Computed properties of Sr4H3F5 (P-43m)

This crystal was built from SrF2 (Fm-3m) by replacing 37.5% of the F by H in an ordered pattern.

Method
Structure relaxed by r2SCAN in the program VASP. Relaxed separately: the machine-learned potential PET-MAD-S 1.6.

Computing times, on virtual CPUs of a shared server
Method | k-points | One run
r2SCAN (VASP) | 4×4×4 | 4 min on 1 CPU
PET-MAD-S 1.6 | n/a | under 1 s on 1 CPU
One run is the wall time to compute the 12-atom cell from scratch, at fixed geometry with those k-points, plus any analysis of its bands, orbitals and charges, which differs between methods.

Structure
The crystal is cubic (P-43m). Its primitive cell in POSCAR format:
Sr4H3F5
1.0
0 0 -5.8107
0 -5.8107 0
-5.8107 0 0
H F Sr
3 5 4
Direct
0.25 0.25 0.25
0.25 0.75 0.75
0.75 0.75 0.25
0.75 0.25 0.75
0.75 0.75 0.75
0.75 0.25 0.25
0.25 0.75 0.25
0.25 0.25 0.75
0.9993 0.0007 0.9993
0.9993 0.4993 0.5007
0.5007 0.0007 0.5007
0.5007 0.4993 0.9993

Sr has 5 F at 2.51 to 2.52 and 3 H at 2.52 Å.

Properties
Property | r2SCAN | PET-MAD-S 1.6
Band gap (eV) | 5.13 | n/a
Formation energy (eV/atom) | −2.897 | −2.918
Volume per atom (Å³) | 16.35 | 16.17
Bulk modulus (GPa) | 60 | 59
Harmonic-mean electron mass (m_e) | 2.342 | n/a
Harmonic-mean hole mass (m_e) | 4.79 | n/a
Shear modulus (GPa) | 33 | 34
Debye temperature from elasticity (K) | 386 | 387

In r2SCAN the gap is indirect; the valence edge is mainly H s and F p; the conduction edge is mainly Sr d and F p.

Stability
At 0 K, r2SCAN finds no imaginary vibration at the zone centre.